Relaxed structures: La3GdPt4Bi4

In La3GdPt4Bi4, one Pt atom in 8 was replaced by Zn or Ga. All runs used one cell of 24 atoms, in which the atoms and the lattice relaxed.

Zn substituting for Pt in La3GdPt4Bi4 (P-43m), 1 in 8, spin-polarized, relaxed in PBE:
{"group": "R3m", "cell": {"a": 9.835, "c": 24.094}, "sites": [["Bi", "3a", 0, 0, 0.0011], ["Bi", "3a", 0, 0, 0.4994], ["Bi", "9b", 0.0025, 0.5012, 0.0001], ["Bi", "9b", 0.1685, 0.3371, 0.8329], ["Gd", "3a", 0, 0, 0.2497], ["Gd", "3a", 0, 0, 0.7543], ["La", "9b", 0.1668, 0.3336, 0.0833], ["La", "9b", 0.1699, 0.3399, 0.5823], ["Pt", "3a", 0, 0, 0.1273], ["Pt", "9b", 0.1687, 0.3373, 0.9565], ["Pt", "9b", 0.1721, 0.3442, 0.4585], ["Zn", "3a", 0, 0, 0.6275]]}

Ga substituting for Pt in La3GdPt4Bi4 (P-43m), 1 in 8, spin-polarized, relaxed in PBE:
{"group": "R3m", "cell": {"a": 9.814, "c": 24.36}, "sites": [["Bi", "3a", 0, 0, 0.4918], ["Bi", "3a", 0, 0, 0.999], ["Bi", "9b", 0.012, 0.506, 0.0017], ["Bi", "9b", 0.1687, 0.3374, 0.8337], ["Ga", "3a", 0, 0, 0.6318], ["Gd", "3a", 0, 0, 0.2495], ["Gd", "3a", 0, 0, 0.7567], ["La", "9b", 0.0016, 0.5008, 0.7492], ["La", "9b", 0.0023, 0.5012, 0.2485], ["Pt", "3a", 0, 0, 0.1279], ["Pt", "9b", 0.0009, 0.5005, 0.6218], ["Pt", "9b", 0.1727, 0.3455, 0.4596]]}
